Orthorhombic CuAlSTe from first principles

The starting structure is that of CuAlTe2 (I-42d), with half of the Te replaced by S in one ordered arrangement.

Method
We optimised the atoms and lattice with plane-wave PBEsol in VASP, keeping the symmetry. We then ran the hybrid r2SCAN0 (VASP) on the result. For comparison we relaxed it with the machine-learned potential PET-OMat-S.

Computing times, on virtual CPUs of a shared Intel Xeon server
Method | k-points | One run
PBEsol (VASP) | 6×6×6 | 6.1 min on 1 CPU
r2SCAN (VASP) | 6×6×6 | 13 min on 2 CPUs
r2SCAN0 (VASP) | 4×4×4 | 8.7 min on 16 CPUs
PET-OMat-S | n/a | under 1 s on 1 CPU
One run is the wall time to compute the 8-atom cell from scratch, at fixed geometry with those k-points, plus any analysis of its bands, orbitals and charges, which differs between methods.

Spin-orbit coupling is left out of the properties listed below, though the crystal holds Te. The formation energy's elemental references include the S8 molecule.

Structure
The crystal is orthorhombic (I212121). Its primitive cell in JSON:
{"lattice_angstrom": [[2.8235, 2.8109, 5.5885], [-2.8235, -2.8109, 5.5885], [2.8235, -2.8109, -5.5885]], "species": ["Al", "Al", "S", "S", "Cu", "Cu", "Te", "Te"], "fractional": [[0.3896, 0.6396, 0.25], [0.1104, 0.8604, 0.75], [0.25, 0.9921, 0.2421], [0.75, 0.5079, 0.2579], [0.9002, 0.1502, 0.25], [0.5998, 0.3498, 0.75], [0.5171, 0.75, 0.7671], [0.9829, 0.25, 0.7329]]}

Properties
Band gap (eV): PBEsol gives 0.71, r2SCAN0 gives 2.63
Formation energy (eV/atom): PBEsol gives −0.501, PET-OMat-S gives −0.520
Volume per atom (Å³): PBEsol gives 22.18, PET-OMat-S gives 23.02
Bulk modulus (GPa): PET-OMat-S gives 60
Harmonic-mean electron mass (m_e): PBEsol gives 0.185
Harmonic-mean hole mass (m_e): PBEsol gives 0.32

In PBEsol the gap is direct; the valence edge is mainly Cu d and Te p.

Stability
At 0 K, PET-OMat-S finds no imaginary vibration in a supercell of 64 atoms.